Relaxed structures: InGa2AlSb4

One point defect at a time was put into InGa2AlSb4: In-on-Al antisite; Ga vacancy; Al-on-Sb antisite (next to 2 Ga and 2 In). The perfect cell has 32 atoms. Its lattice was held, and the atoms relaxed.

InGa2AlSb4 (P-4m2), relaxed in r2SCAN:
{"group": "P-4m2", "cell": {"a": 4.418, "c": 12.512}, "sites": [["Al", "1b", 0.5, 0.5, 0], ["Ga", "2e", 0, 0, 0.2426], ["In", "1c", 0.5, 0.5, 0.5], ["Sb", "2g", 0, 0.5, 0.3623], ["Sb", "2g", 0, 0.5, 0.8784]]}

InGa2AlSb4 (P-4m2), relaxed in PBEsol:
{"group": "P-4m2", "cell": {"a": 4.403, "c": 12.442}, "sites": [["Al", "1b", 0.5, 0.5, 0], ["Ga", "2e", 0, 0, 0.2428], ["In", "1c", 0.5, 0.5, 0.5], ["Sb", "2g", 0, 0.5, 0.3625], ["Sb", "2g", 0, 0.5, 0.8781]]}

InGa2AlSb4 (P-4m2), relaxed in r2SCAN+rVV10:
{"group": "P-4m2", "cell": {"a": 4.399, "c": 12.457}, "sites": [["Al", "1b", 0.5, 0.5, 0], ["Ga", "2e", 0, 0, 0.2428], ["In", "1c", 0.5, 0.5, 0.5], ["Sb", "2g", 0, 0.5, 0.3623], ["Sb", "2g", 0, 0.5, 0.8782]]}

A neutral In-on-Al antisite in InGa2AlSb4 (P-4m2), 32-atom cell, relaxed in r2SCAN:
{"group": "I-4m2", "cell": {"a": 8.836, "c": 25.023}, "sites": [["Al", "2c", 0, 0.5, 0.25], ["Al", "4e", 0, 0, 0.2499], ["Ga", "16j", 0.2474, 0.2523, 0.3722], ["In", "2a", 0, 0, 0], ["In", "2b", 0, 0, 0.5], ["In", "2d", 0, 0.5, 0.75], ["In", "4f", 0, 0.5, 0.5022], ["Sb", "8i", 0, 0.2406, 0.814], ["Sb", "8i", 0, 0.2483, 0.5695], ["Sb", "8i", 0, 0.2504, 0.3106], ["Sb", "8i", 0, 0.2529, 0.0673]]}

A neutral In-on-Al antisite in InGa2AlSb4 (P-4m2), 32-atom cell, relaxed in PBEsol:
{"group": "I-4m2", "cell": {"a": 8.805, "c": 24.883}, "sites": [["Al", "2b", 0, 0, 0.5], ["Al", "4f", 0, 0.5, 0], ["Ga", "16j", 0.2474, 0.2478, 0.6223], ["In", "2a", 0, 0, 0], ["In", "2c", 0, 0.5, 0.25], ["In", "2d", 0, 0.5, 0.75], ["In", "4e", 0, 0, 0.2478], ["Sb", "8i", 0, 0.2471, 0.3172], ["Sb", "8i", 0, 0.2496, 0.5607], ["Sb", "8i", 0, 0.2518, 0.8194], ["Sb", "8i", 0, 0.2592, 0.0641]]}

A neutral In-on-Al antisite in InGa2AlSb4 (P-4m2), 32-atom cell, relaxed in r2SCAN+rVV10:
{"group": "I-4m2", "cell": {"a": 8.797, "c": 24.914}, "sites": [["Al", "2c", 0, 0.5, 0.25], ["Al", "4e", 0, 0, 0.2499], ["Ga", "16j", 0.2474, 0.2523, 0.3723], ["In", "2a", 0, 0, 0], ["In", "2b", 0, 0, 0.5], ["In", "2d", 0, 0.5, 0.75], ["In", "4f", 0, 0.5, 0.5023], ["Sb", "8i", 0, 0.2406, 0.8141], ["Sb", "8i", 0, 0.2482, 0.5695], ["Sb", "8i", 0, 0.2504, 0.3107], ["Sb", "8i", 0, 0.253, 0.0672]]}

A neutral Ga vacancy in InGa2AlSb4 (P-4m2), 32-atom cell, spin-polarized, relaxed in r2SCAN:
{"group": "Imm2", "cell": {"a": 8.836, "b": 8.836, "c": 25.023}, "sites": [["Al", "8e", 0.2472, 0.2571, 0.4969], ["Ga", "2a", 0, 0, 0.1209], ["Ga", "2a", 0, 0, 0.3772], ["Ga", "2a", 0, 0, 0.6214], ["Ga", "2a", 0, 0, 0.8793], ["Ga", "2b", 0, 0.5, 0.119], ["Ga", "2b", 0, 0.5, 0.6234], ["Ga", "2b", 0, 0.5, 0.8786], ["In", "8e", 0.2389, 0.2521, 0.2533], ["Sb", "4c", 0.2358, 0.5, 0.4312], ["Sb", "4c", 0.246, 0, 0.1831], ["Sb", "4c", 0.2478, 0.5, 0.1813], ["Sb", "4c", 0.2487, 0, 0.4393], ["Sb", "4d", 0, 0.2466, 0.0582], ["Sb", "4d", 0, 0.2493, 0.8183], ["Sb", "4d", 0, 0.252, 0.5606], ["Sb", "4d", 0, 0.2698, 0.3285]]}

A neutral Ga vacancy in InGa2AlSb4 (P-4m2), 32-atom cell, spin-polarized, relaxed in PBEsol:
{"group": "Imm2", "cell": {"a": 8.805, "b": 8.805, "c": 24.883}, "sites": [["Al", "8e", 0.2463, 0.2592, 0.4963], ["Ga", "2a", 0, 0, 0.1207], ["Ga", "2a", 0, 0, 0.375], ["Ga", "2a", 0, 0, 0.6215], ["Ga", "2a", 0, 0, 0.8818], ["Ga", "2b", 0, 0.5, 0.1182], ["Ga", "2b", 0, 0.5, 0.624], ["Ga", "2b", 0, 0.5, 0.8782], ["In", "8e", 0.2359, 0.2528, 0.2538], ["Sb", "4c", 0.2248, 0.5, 0.4288], ["Sb", "4c", 0.2452, 0, 0.1838], ["Sb", "4c", 0.2472, 0.5, 0.1812], ["Sb", "4c", 0.2474, 0, 0.4389], ["Sb", "4d", 0, 0.2459, 0.0574], ["Sb", "4d", 0, 0.2473, 0.8187], ["Sb", "4d", 0, 0.2524, 0.5607], ["Sb", "4d", 0, 0.2796, 0.3314]]}

A neutral Ga vacancy in InGa2AlSb4 (P-4m2), 32-atom cell, spin-polarized, relaxed in r2SCAN+rVV10:
{"group": "Imm2", "cell": {"a": 8.797, "b": 8.797, "c": 24.914}, "sites": [["Al", "8e", 0.2466, 0.2421, 0.4966], ["Ga", "2a", 0, 0, 0.1185], ["Ga", "2a", 0, 0, 0.6239], ["Ga", "2a", 0, 0, 0.8785], ["Ga", "2b", 0, 0.5, 0.1209], ["Ga", "2b", 0, 0.5, 0.3765], ["Ga", "2b", 0, 0.5, 0.6215], ["Ga", "2b", 0, 0.5, 0.8798], ["In", "8e", 0.2377, 0.2473, 0.2536], ["Sb", "4c", 0.2322, 0, 0.43], ["Sb", "4c", 0.2454, 0.5, 0.1835], ["Sb", "4c", 0.2474, 0, 0.1812], ["Sb", "4c", 0.2483, 0.5, 0.4391], ["Sb", "4d", 0, 0.2263, 0.3298], ["Sb", "4d", 0, 0.2477, 0.5608], ["Sb", "4d", 0, 0.2512, 0.8182], ["Sb", "4d", 0, 0.254, 0.0579]]}

A neutral Al-on-Sb antisite (next to 2 Ga and 2 In) in InGa2AlSb4 (P-4m2), 32-atom cell, relaxed in r2SCAN:
32
Lattice="0 8.8357 0 -8.8357 0 0 4.4179 4.4179 12.5116" pbc="T T T"
Al -6.62 2.209 0.02
Al -2.216 2.209 0.02
Sb -6.637 4.425 1.535
Sb -2.199 4.425 1.535
Sb -6.637 8.828 1.535
Sb -2.199 8.828 1.535
Ga -4.418 4.408 3.036
Ga -4.418 8.845 3.036
Ga 0 4.334 3.082
Ga 0 8.919 3.082
Al 0 2.209 4.441
Sb -4.418 6.627 4.532
Sb 0 6.627 4.505
Sb -4.418 2.209 4.563
In -2.053 2.209 6.213
In 2.053 2.209 6.213
In -2.194 6.627 6.246
In 2.194 6.627 6.246
Sb -2.219 4.405 7.975
Sb 2.219 4.405 7.975
Sb -2.219 8.848 7.975
Sb 2.219 8.848 7.975
Ga -4.418 4.423 9.491
Ga 0 4.436 9.462
Ga -4.418 8.831 9.491
Ga 0 8.818 9.462
Sb -4.418 6.627 11.018
Sb 0 6.627 11.001
Sb -4.418 11.045 11.006
Sb 0 11.045 10.967
Al -2.194 11.045 12.508
Al 2.194 11.045 12.508

A neutral Al-on-Sb antisite (next to 2 Ga and 2 In) in InGa2AlSb4 (P-4m2), 32-atom cell, relaxed in PBEsol:
32
Lattice="0 8.8053 0 -8.8053 0 0 4.4027 4.4027 12.4417" pbc="T T T"
Al -6.597 2.201 0.023
Al -2.208 2.201 0.023
Sb -6.614 4.412 1.533
Sb -2.191 4.412 1.533
Sb -6.614 8.796 1.533
Sb -2.191 8.796 1.533
Ga -4.403 4.391 3.025
Ga -4.403 8.817 3.025
Ga 0 4.325 3.069
Ga 0 8.883 3.069
Al 0 2.201 4.413
Sb -4.403 2.201 4.548
Sb -4.403 6.604 4.51
Sb 0 6.604 4.482
In -2.041 2.201 6.171
In 2.041 2.201 6.171
In -2.187 6.604 6.211
In 2.187 6.604 6.211
Sb -2.212 4.387 7.924
Sb 2.212 4.387 7.924
Sb -2.212 8.821 7.924
Sb 2.212 8.821 7.924
Ga -4.403 4.408 9.436
Ga 0 4.422 9.404
Ga -4.403 8.8 9.436
Ga 0 8.786 9.404
Sb 0 6.604 10.937
Sb -4.403 11.007 10.941
Sb 0 11.007 10.897
Sb -4.403 6.604 10.956
Al -2.184 11.007 12.437
Al 2.184 11.007 12.437

A neutral Al-on-Sb antisite (next to 2 Ga and 2 In) in InGa2AlSb4 (P-4m2), 32-atom cell, relaxed in r2SCAN+rVV10:
32
Lattice="0 8.7974 0 -8.7974 0 0 4.3987 4.3987 12.4572" pbc="T T T"
Al -6.591 2.199 0.021
Al -2.206 2.199 0.021
Sb -6.607 4.407 1.531
Sb -2.19 4.407 1.531
Sb -6.607 8.789 1.531
Sb -2.19 8.789 1.531
Ga -4.399 4.388 3.027
Ga -4.399 8.809 3.027
Ga 0 4.317 3.069
Ga 0 8.879 3.069
Al 0 2.199 4.418
Sb -4.399 6.598 4.513
Sb 0 6.598 4.484
Sb -4.399 2.199 4.55
In -2.04 2.199 6.184
In 2.04 2.199 6.184
In -2.184 6.598 6.219
In 2.184 6.598 6.219
Sb -2.21 4.385 7.939
Sb 2.21 4.385 7.939
Sb -2.21 8.811 7.939
Sb 2.21 8.811 7.939
Ga -4.399 4.404 9.449
Ga 0 4.417 9.418
Ga -4.399 8.792 9.449
Ga 0 8.779 9.418
Sb 0 10.997 10.914
Sb -4.399 6.598 10.968
Sb 0 6.598 10.951
Sb -4.399 10.997 10.956
Al -2.183 10.997 12.453
Al 2.183 10.997 12.453
